Relaxed structures: Sn2S3Te

A uniaxial stress strained Sn2S3Te along [11-20]. Positive strain is tensile. Indices refer to the conventional cell of the ordered crystal (R-3m). The atoms and the rest of the lattice relaxed, so that the only stress is the imposed one.

Sn2S3Te (R-3m), -2% uniaxial strain along [11-20], relaxed in PBEsol:
{"group": "C2/m", "cell": {"a": 12.719, "b": 7.578, "c": 7.427, "beta": 122.07}, "sites": [["S", "4i", 0.2408, 0, 0.227], ["S", "8j", 0.0096, 0.239, 0.7622], ["Sn", "2a", 0, 0, 0], ["Sn", "2c", 0, 0, 0.5], ["Sn", "4e", 0.25, 0.25, 0], ["Te", "4i", 0.2332, 0.5, 0.2784]]}

Sn2S3Te (R-3m), -1% uniaxial strain along [11-20], relaxed in PBEsol:
{"group": "C2/m", "cell": {"a": 12.687, "b": 7.655, "c": 7.42, "beta": 122.19}, "sites": [["S", "4i", 0.2413, 0, 0.2268], ["S", "8j", 0.0086, 0.2366, 0.7607], ["Sn", "2a", 0, 0, 0], ["Sn", "2c", 0, 0, 0.5], ["Sn", "4e", 0.25, 0.25, 0], ["Te", "4i", 0.2317, 0.5, 0.2751]]}

Sn2S3Te (R-3m), +1% uniaxial strain along [11-20], relaxed in PBEsol:
{"group": "C2/m", "cell": {"a": 12.605, "b": 7.81, "c": 7.406, "beta": 122.54}, "sites": [["S", "4i", 0.2422, 0, 0.2269], ["S", "8j", 0.0059, 0.2316, 0.7561], ["Sn", "2a", 0, 0, 0], ["Sn", "2c", 0, 0, 0.5], ["Sn", "4e", 0.25, 0.25, 0], ["Te", "4i", 0.227, 0.5, 0.2659]]}

Sn2S3Te (R-3m), +2% uniaxial strain along [11-20], relaxed in PBEsol:
{"group": "C2/m", "cell": {"a": 12.556, "b": 7.887, "c": 7.402, "beta": 122.67}, "sites": [["S", "4i", 0.2428, 0, 0.2269], ["S", "8j", 0.0047, 0.2294, 0.7544], ["Sn", "2a", 0, 0, 0], ["Sn", "2c", 0, 0, 0.5], ["Sn", "4e", 0.25, 0.25, 0], ["Te", "4i", 0.225, 0.5, 0.2621]]}

Sn2S3Te (R-3m), +2% uniaxial strain along [11-20], other dimensions held, relaxed in PBEsol:
{"group": "C2/m", "cell": {"a": 12.649, "b": 7.887, "c": 7.413, "beta": 122.3}, "sites": [["S", "4i", 0.241, 0, 0.2248], ["S", "8j", 0.0066, 0.2296, 0.7568], ["Sn", "2a", 0, 0, 0], ["Sn", "2c", 0, 0, 0.5], ["Sn", "4e", 0.25, 0.25, 0], ["Te", "4i", 0.2276, 0.5, 0.2653]]}
